Relaxed structures: Y3Zn2Ga

In Y3Zn2Ga, a fraction x of the Zn atoms was replaced by Mg. Every composition used one cell of 12 atoms with 4 of these sites, and the atoms and the lattice relaxed.

Y3Zn2Ga (C2/m), relaxed in r2SCAN:
{"group": "C2/m", "cell": {"a": 8.739, "b": 5.035, "c": 6.192, "beta": 90.08}, "sites": [["Ga", "2c", 0, 0, 0.5], ["Y", "2a", 0, 0, 0], ["Y", "4i", 0.1667, 0.5, 0.3351], ["Zn", "4i", 0.1666, 0.5, 0.8481]]}

Y3Zn2Ga (C2/m), relaxed in PBEsol:
{"group": "C2/m", "cell": {"a": 8.638, "b": 4.976, "c": 6.114, "beta": 90.08}, "sites": [["Ga", "2c", 0, 0, 0.5], ["Y", "2a", 0, 0, 0], ["Y", "4i", 0.1667, 0.5, 0.3341], ["Zn", "4i", 0.1665, 0.5, 0.8445]]}

Y3Zn2Ga (C2/m), relaxed in r2SCAN+SOC:
{"group": "C2/m", "cell": {"a": 8.734, "b": 5.037, "c": 6.191, "beta": 90.05}, "sites": [["Ga", "2c", 0, 0, 0.5], ["Y", "2a", 0, 0, 0], ["Y", "4i", 0.1667, 0.5, 0.335], ["Zn", "4i", 0.1666, 0.5, 0.8486]]}

Y3Zn2Ga (C2/m), relaxed in HSE06:
{"group": "C2/m", "cell": {"a": 8.776, "b": 5.057, "c": 6.22, "beta": 90.09}, "sites": [["Ga", "2c", 0, 0, 0.5], ["Y", "2a", 0, 0, 0], ["Y", "4i", 0.1667, 0.5, 0.3354], ["Zn", "4i", 0.1665, 0.5, 0.8497]]}

Y6MgZn3Ga2 (Cm), relaxed in PBEsol:
{"group": "Cm", "cell": {"a": 15.107, "b": 5.009, "c": 8.708, "beta": 125.02}, "sites": [["Ga", "2a", 0.2373, 0, 0.2461], ["Ga", "2a", 0.2477, 0.5, 0.7398], ["Mg", "2a", 0.0815, 0.5, 0.248], ["Y", "2a", 0.1699, 0.5, 0.9925], ["Y", "2a", 0.1738, 0, 0.5185], ["Y", "2a", 0.3293, 0, 0.0049], ["Y", "2a", 0.3378, 0.5, 0.4955], ["Y", "2a", 0.4918, 0.5, 0.9828], ["Y", "2a", 0.4936, 0, 0.5016], ["Zn", "2a", 0.0779, 0, 0.7439], ["Zn", "2a", 0.4246, 0, 0.7668], ["Zn", "2a", 0.4348, 0.5, 0.2595]]}

Y6MgZn3Ga2 (Cm), relaxed in HSE06:
{"group": "Cm", "cell": {"a": 15.352, "b": 5.086, "c": 8.842, "beta": 125.0}, "sites": [["Ga", "2a", 0.238, 0, 0.2462], ["Ga", "2a", 0.2478, 0.5, 0.7404], ["Mg", "2a", 0.0802, 0.5, 0.2467], ["Y", "2a", 0.1698, 0.5, 0.9935], ["Y", "2a", 0.1734, 0, 0.5172], ["Y", "2a", 0.3297, 0, 0.0037], ["Y", "2a", 0.3367, 0.5, 0.496], ["Y", "2a", 0.4924, 0.5, 0.9852], ["Y", "2a", 0.4941, 0, 0.5004], ["Zn", "2a", 0.0754, 0, 0.7413], ["Zn", "2a", 0.4271, 0, 0.768], ["Zn", "2a", 0.4354, 0.5, 0.2614]]}

Y3MgZnGa (Cm), relaxed in r2SCAN:
{"group": "Cm", "cell": {"a": 8.838, "b": 5.1, "c": 6.371, "beta": 90.03}, "sites": [["Ga", "2a", 0.5, 0.5, 0.4624], ["Mg", "2a", 0.3334, 0, 0.1602], ["Y", "2a", 0.1667, 0.5, 0.3608], ["Y", "2a", 0.3333, 0, 0.6681], ["Y", "2a", 0.5, 0.5, 0.9623], ["Zn", "2a", 0.1667, 0.5, 0.8862]]}

Y3MgZnGa (Cm), relaxed in PBEsol:
{"group": "Cm", "cell": {"a": 8.747, "b": 5.047, "c": 6.275, "beta": 90.04}, "sites": [["Ga", "2a", 0.5, 0.5, 0.4649], ["Mg", "2a", 0.3334, 0, 0.162], ["Y", "2a", 0.1667, 0.5, 0.3597], ["Y", "2a", 0.3333, 0, 0.6682], ["Y", "2a", 0.5, 0.5, 0.9636], ["Zn", "2a", 0.1666, 0.5, 0.8816]]}

Y3MgZnGa (Cm), relaxed in r2SCAN+SOC:
{"group": "Cm", "cell": {"a": 8.84, "b": 5.1, "c": 6.37, "beta": 90.04}, "sites": [["Ga", "2a", 0.4999, 0.5, 0.4629], ["Mg", "2a", 0.3334, 0, 0.16], ["Y", "2a", 0, 0, 0.9625], ["Y", "2a", 0.1666, 0.5, 0.3604], ["Y", "2a", 0.3333, 0, 0.6682], ["Zn", "2a", 0.1667, 0.5, 0.8859]]}

Y3MgZnGa (Cm), relaxed in HSE06:
{"group": "Cm", "cell": {"a": 8.876, "b": 5.12, "c": 6.377, "beta": 90.05}, "sites": [["Ga", "2a", 0.4999, 0.5, 0.4671], ["Mg", "2a", 0.3333, 0, 0.1594], ["Y", "2a", 0, 0, 0.9672], ["Y", "2a", 0.1667, 0.5, 0.3567], ["Y", "2a", 0.3333, 0, 0.6681], ["Zn", "2a", 0.1668, 0.5, 0.8815]]}

Y6Mg3ZnGa2 (Cm), relaxed in PBEsol:
{"group": "Cm", "cell": {"a": 15.41, "b": 5.109, "c": 8.883, "beta": 124.97}, "sites": [["Ga", "2a", 0.2541, 0.5, 0.7622], ["Ga", "2a", 0.2632, 0, 0.2565], ["Mg", "2a", 0.0725, 0, 0.7397], ["Mg", "2a", 0.4178, 0.5, 0.2577], ["Mg", "2a", 0.4243, 0, 0.7505], ["Y", "2a", 0.0088, 0, 0.0183], ["Y", "2a", 0.0104, 0.5, 0.4993], ["Y", "2a", 0.1674, 0, 0.4894], ["Y", "2a", 0.1696, 0.5, 0.016], ["Y", "2a", 0.3184, 0.5, 0.4914], ["Y", "2a", 0.3289, 0, 0.9893], ["Zn", "2a", 0.0648, 0.5, 0.2295]]}

Y6Mg3ZnGa2 (Cm), relaxed in HSE06:
{"group": "Cm", "cell": {"a": 15.641, "b": 5.182, "c": 8.999, "beta": 124.99}, "sites": [["Ga", "2a", 0.2537, 0.5, 0.7613], ["Ga", "2a", 0.2621, 0, 0.2556], ["Mg", "2a", 0.0715, 0, 0.739], ["Mg", "2a", 0.4194, 0.5, 0.2587], ["Mg", "2a", 0.4257, 0, 0.7525], ["Y", "2a", 0.0076, 0, 0.0159], ["Y", "2a", 0.0092, 0.5, 0.4997], ["Y", "2a", 0.1675, 0, 0.4913], ["Y", "2a", 0.1694, 0.5, 0.0139], ["Y", "2a", 0.3207, 0.5, 0.4931], ["Y", "2a", 0.329, 0, 0.9899], ["Zn", "2a", 0.0643, 0.5, 0.229]]}

Y3Mg2Ga (C2/m), relaxed in r2SCAN:
{"group": "C2/m", "cell": {"a": 9.086, "b": 5.243, "c": 6.457, "beta": 90.01}, "sites": [["Ga", "2c", 0, 0, 0.5], ["Mg", "4i", 0.1666, 0.5, 0.8539], ["Y", "2a", 0, 0, 0], ["Y", "4i", 0.1666, 0.5, 0.3479]]}

Y3Mg2Ga (C2/m), relaxed in PBEsol:
{"group": "C2/m", "cell": {"a": 8.979, "b": 5.177, "c": 6.363, "beta": 90.05}, "sites": [["Ga", "2c", 0, 0, 0.5], ["Mg", "4i", 0.1666, 0.5, 0.8503], ["Y", "2a", 0, 0, 0], ["Y", "4i", 0.1666, 0.5, 0.346]]}

Y3Mg2Ga (C2/m), relaxed in r2SCAN+SOC:
{"group": "C2/m", "cell": {"a": 9.087, "b": 5.244, "c": 6.453, "beta": 90.01}, "sites": [["Ga", "2c", 0, 0, 0.5], ["Mg", "4i", 0.1666, 0.5, 0.1458], ["Y", "2a", 0, 0, 0], ["Y", "4i", 0.1666, 0.5, 0.6524]]}

Y3Mg2Ga (C2/m), relaxed in HSE06:
{"group": "C2/m", "cell": {"a": 9.088, "b": 5.246, "c": 6.454, "beta": 90.02}, "sites": [["Ga", "2c", 0, 0, 0.5], ["Mg", "4i", 0.1667, 0.5, 0.1471], ["Y", "2a", 0, 0, 0], ["Y", "4i", 0.1666, 0.5, 0.655]]}
